Relaxed structures: La2PdCuO6

Biaxial strain was applied to La2PdCuO6 in the (0001) plane. Positive strain is tensile. The atoms and the rest of the lattice relaxed, so that the only stress is the imposed one.

La2PdCuO6 (R-3), relaxed in PBEsol (GPAW):
{"group": "R-3", "cell": {"a": 5.649, "c": 13.076}, "sites": [["Cu", "3a", 0, 0, 0], ["La", "6c", 0, 0, 0.249], ["O", "18f", 0.003, 0.4245, 0.75], ["Pd", "3b", 0, 0, 0.5]]}

La2PdCuO6 (R-3), relaxed in mBEEF (VASP):
{"group": "R-3", "cell": {"a": 5.642, "c": 13.332}, "sites": [["Cu", "3a", 0, 0, 0], ["La", "6c", 0, 0, 0.2493], ["O", "18f", 0.0002, 0.5802, 0.25], ["Pd", "3b", 0, 0, 0.5]]}

La2PdCuO6 (R-3), +1% biaxial strain in the (0001) plane, relaxed in r2SCAN (VASP):
{"group": "R-3", "cell": {"a": 5.708, "c": 13.094}, "sites": [["Cu", "3a", 0, 0, 0], ["La", "6c", 0, 0, 0.2491], ["O", "18f", 0.0028, 0.4249, 0.7499], ["Pd", "3b", 0, 0, 0.5]]}

La2PdCuO6 (R-3), +1% biaxial strain in the (0001) plane, relaxed in PBEsol (GPAW):
{"group": "R-3", "cell": {"a": 5.706, "c": 12.936}, "sites": [["Cu", "3a", 0, 0, 0], ["La", "6c", 0, 0, 0.2489], ["O", "18f", 0.0026, 0.4218, 0.7501], ["Pd", "3b", 0, 0, 0.5]]}

La2PdCuO6 (R-3), +1% biaxial strain in the (0001) plane, relaxed in mBEEF (VASP):
{"group": "R-3", "cell": {"a": 5.699, "c": 13.201}, "sites": [["Cu", "3a", 0, 0, 0], ["La", "6c", 0, 0, 0.2494], ["O", "18f", 0.001, 0.5828, 0.25], ["Pd", "3b", 0, 0, 0.5]]}

La2PdCuO6 (R-3), +2% biaxial strain in the (0001) plane, relaxed in r2SCAN (VASP):
{"group": "R-3", "cell": {"a": 5.764, "c": 12.967}, "sites": [["Cu", "3a", 0, 0, 0], ["La", "6c", 0, 0, 0.249], ["O", "18f", 0.0023, 0.4224, 0.75], ["Pd", "3b", 0, 0, 0.5]]}

La2PdCuO6 (R-3), +2% biaxial strain in the (0001) plane, relaxed in PBEsol (GPAW):
{"group": "R-3", "cell": {"a": 5.762, "c": 12.805}, "sites": [["Cu", "3a", 0, 0, 0], ["La", "6c", 0, 0, 0.2489], ["O", "18f", 0.002, 0.4192, 0.7501], ["Pd", "3b", 0, 0, 0.5]]}

La2PdCuO6 (R-3), +2% biaxial strain in the (0001) plane, relaxed in mBEEF (VASP):
{"group": "R-3", "cell": {"a": 5.755, "c": 13.081}, "sites": [["Cu", "3a", 0, 0, 0], ["La", "6c", 0, 0, 0.2495], ["O", "18f", 0.002, 0.5853, 0.25], ["Pd", "3b", 0, 0, 0.5]]}

La2PdCuO6 (R-3), +3% biaxial strain in the (0001) plane, relaxed in r2SCAN (VASP):
{"group": "R-3", "cell": {"a": 5.821, "c": 12.85}, "sites": [["Cu", "3a", 0, 0, 0], ["La", "6c", 0, 0, 0.2489], ["O", "18f", 0.0017, 0.42, 0.75], ["Pd", "3b", 0, 0, 0.5]]}

La2PdCuO6 (R-3), +3% biaxial strain in the (0001) plane, relaxed in PBEsol (GPAW):
{"group": "R-3", "cell": {"a": 5.819, "c": 12.682}, "sites": [["Cu", "3a", 0, 0, 0], ["La", "6c", 0, 0, 0.2488], ["O", "18f", 0.0012, 0.4168, 0.7501], ["Pd", "3b", 0, 0, 0.5]]}

La2PdCuO6 (R-3), +3% biaxial strain in the (0001) plane, relaxed in mBEEF (VASP):
{"group": "R-3", "cell": {"a": 5.812, "c": 12.973}, "sites": [["Cu", "3a", 0, 0, 0], ["La", "6c", 0, 0, 0.2497], ["O", "18f", 0.0031, 0.5879, 0.2501], ["Pd", "3b", 0, 0, 0.5]]}

La2PdCuO6 (R-3), +3% biaxial strain in the (0001) plane, other dimensions held, relaxed in r2SCAN (VASP):
{"group": "R-3", "cell": {"a": 5.821, "c": 13.226}, "sites": [["Cu", "3a", 0, 0, 0], ["La", "6c", 0, 0, 0.2491], ["O", "18f", 0.0005, 0.4194, 0.7501], ["Pd", "3b", 0, 0, 0.5]]}

La2PdCuO6 (R-3), +3% biaxial strain in the (0001) plane, other dimensions held, relaxed in PBEsol (GPAW):
{"group": "R-3", "cell": {"a": 5.819, "c": 13.076}, "sites": [["Cu", "3a", 0, 0, 0], ["La", "6c", 0, 0, 0.2489], ["O", "18f", 0.0003, 0.4163, 0.7502], ["Pd", "3b", 0, 0, 0.5]]}

La2PdCuO6 (R-3), +3% biaxial strain in the (0001) plane, other dimensions held, relaxed in mBEEF (VASP):
{"group": "R-3", "cell": {"a": 5.812, "c": 13.333}, "sites": [["Cu", "3a", 0, 0, 0], ["La", "6c", 0, 0, 0.2502], ["O", "18f", 0.0045, 0.5892, 0.25], ["Pd", "3b", 0, 0, 0.5]]}
